Relaxed structures: Pt5Ga3

Hydrostatic pressure was applied to Pt5Ga3. The atoms and the lattice relaxed at each pressure.

Pt5Ga3 (Cmmm), at 5 GPa, relaxed in PBE (Quantum ESPRESSO):
{"group": "Cmmm", "cell": {"a": 7.485, "b": 8.017, "c": 3.968}, "sites": [["Ga", "2a", 0, 0, 0], ["Ga", "4j", 0, 0.2854, 0.5], ["Pt", "2b", 0, 0.5, 0], ["Pt", "4e", 0.25, 0.25, 0], ["Pt", "4h", 0.2084, 0, 0.5]]}

Pt5Ga3 (Cmmm), at 10 GPa, relaxed in PBE (Quantum ESPRESSO):
{"group": "Cmmm", "cell": {"a": 7.426, "b": 7.962, "c": 3.94}, "sites": [["Ga", "2a", 0, 0, 0], ["Ga", "4j", 0, 0.2842, 0.5], ["Pt", "2b", 0, 0.5, 0], ["Pt", "4e", 0.25, 0.25, 0], ["Pt", "4h", 0.2095, 0, 0.5]]}

Pt5Ga3 (Cmmm), at 15 GPa, relaxed in PBE (Quantum ESPRESSO):
{"group": "Cmmm", "cell": {"a": 7.374, "b": 7.912, "c": 3.915}, "sites": [["Ga", "2a", 0, 0, 0], ["Ga", "4j", 0, 0.2831, 0.5], ["Pt", "2b", 0, 0.5, 0], ["Pt", "4e", 0.25, 0.25, 0], ["Pt", "4h", 0.2103, 0, 0.5]]}
